Computed properties of Ba9BiAs2O3 (P-3m1)

This crystal was modelled from Ba3BiO (Pm-3m) by replacing 66.7% of the Bi by As in an ordered pattern.

Method
r2SCAN: meta-GGA DFT (VASP), gave the structure
PBEsol: plane-wave DFT (VASP), relaxed for itself
MACE-MPA-0: machine-learned potential, relaxed for itself

Computing times, on virtual CPUs of a shared AMD EPYC server
Method | k-points | One run
r2SCAN (VASP) | 5×5×4 | 4.5 min on 16 CPUs
PBEsol (VASP) | 5×5×4 | 2.4 min on 8 CPUs
MACE-MPA-0 | n/a | under 1 s on 1 CPU
One run is the wall time to compute the 15-atom cell from scratch, at fixed geometry with those k-points, plus any analysis of its bands, orbitals and charges, which differs between methods.

A machine-learned potential finds that this structure, once disturbed, distorts and gains at least 21 meV per atom. The density of states is a broadened average over interpolated bands, and can be 20% or more from the value at the Fermi level itself.

Properties
Method | Formation energy (eV/atom) | Volume per atom (Å³) | Density of states within 0.4 eV of E_F (states/eV per atom)
r2SCAN | −1.697 | 30.55 | 0.51
PBEsol | −1.561 | 29.36 | 0.49
MACE-MPA-0 | −1.461 | 32.70 | n/a

It has no band gap in r2SCAN, and the states at the Fermi level are mainly Ba d.

Stability
At 0 K, MACE-MPA-0 finds it unstable, with imaginary vibration at the zone centre (down to 39i cm⁻¹).

Structure
The crystal is trigonal (P-3m1). Its primitive cell in extended XYZ format, in Å:
15
Lattice="3.7837 -2.1845 6.1787 3.7837 2.1845 -6.1787 0 8.713 3.0805" pbc="T T T"
O 3.784 2.172 -1.549
O 3.784 6.533 4.627
O 0 4.364 1.543
Ba 5.651 9.757 -0.011
Ba 5.7 5.492 3.086
Ba 1.892 3.268 -0.003
Ba 3.784 4.361 -3.092
Ba 3.784 8.679 3.039
Ba 3.784 4.386 6.214
Ba 1.916 9.757 -0.011
Ba 1.868 5.492 3.086
Ba 5.676 3.268 -0.003
As 0 8.698 3.075
As 3.784 6.551 -0.001
Bi 3.784 2.176 3.086